Hexagonal MoGaB4 from first principles

MoGaB4 was built from MoAlB4 (P6/mmm) by replacing Al by Ga.

r2SCAN: meta-GGA DFT (our DFT code), gave the structure
PBEsol: plane-wave DFT (our DFT code), relaxed for itself

Computing times, on virtual CPUs of a shared AMD EPYC server
Method | k-points | One run
r2SCAN (our DFT code) | 15×15×6 | 23 s on 1 CPU
r2SCAN (VASP) | 15×15×6 | not given
PBEsol (our DFT code) | 15×15×6 | 16 s on 1 CPU
rSCAN (VASP) | 15×15×6 | not given
OFR2 (VASP) | 15×15×6 | not given
HSE06 (our DFT code) | 12×12×5 | 23 s on 4 CPUs
RPA@r2SCAN (VASP) | n/a | not given
One run is the wall time to compute the 6-atom cell from scratch, at fixed geometry with those k-points, plus any analysis of its bands, orbitals and charges, which differs between methods. The RPA's time for a cell covers about twenty starts of its program, on the primitive cell and several k-meshes, which count as one run.

A machine-learned potential finds that this structure, once disturbed, distorts and gains at least 30 meV per atom. The plasma energy is the unscreened one, from the bands' slopes on the Fermi surface, which was sampled on a fine grid of its own, and not on the k-mesh. It is not the plasmon's energy, which is shifted by transitions between bands. Among metals that have been measured, Drude fits to optical data mostly come within 10% of such values for simple and noble metals. They are up to about 40% lower for transition metals and their compounds, and lower still for strongly correlated ones. The mean over directions is a root mean square. The product ρλ of resistivity and mean free path follows from the Fermi surface alone, which was sampled on a fine grid of its own, and not on the k-mesh. It assumes one mean free path λ for all electrons, and gives neither ρ nor λ by itself. The smaller it is, the less resistivity a thin film's or wire's surfaces add. As a guide to real films it is rough: among metals that have been measured, fits to resistivity against thickness match it for some, and are larger for most, at times tenfold. The mean over directions is a harmonic one.

The crystal is hexagonal (P6/mmm). Its primitive cell in extended XYZ format, in Å:
6
Lattice="3.0002 0 0 -1.5001 2.5982 0 0 0 7.2901" pbc="T T T"
B 0 1.732 1.68
B 1.5 0.866 5.61
B 1.5 0.866 1.68
B 0 1.732 5.61
Ga 0 0 3.645
Mo 0 0 0

At 0 K, PBEsol finds it unstable, with imaginary vibration at the zone centre (down to 79i cm⁻¹). In r2SCAN it is unstable against its elements. The RPA's numerical error is about 5 meV per atom in a crystal with a clear gap and 15 in one without, or at times three times that, so it doesn't resolve smaller differences. In RPA@r2SCAN (VASP), at the r2SCAN geometry, this crystal's formation energy from the elements is 0.041 eV/atom.

Property | Method and value
Formation energy (eV/atom) | r2SCAN gives 0.053, PBEsol gives −0.015
Volume per atom (Å³) | r2SCAN gives 9.47, PBEsol gives 9.35
Drude plasma energy (mean over directions), in eV | r2SCAN gives 5.89, PBEsol gives 5.84
Resistivity times mean free path, ρλ (mean over directions), in 10⁻¹⁶ Ω m² | r2SCAN gives 9.18, PBEsol gives 8.99

It has no band gap in r2SCAN, and the states at the Fermi level are mainly Mo d and B p. It has none in HSE06 either.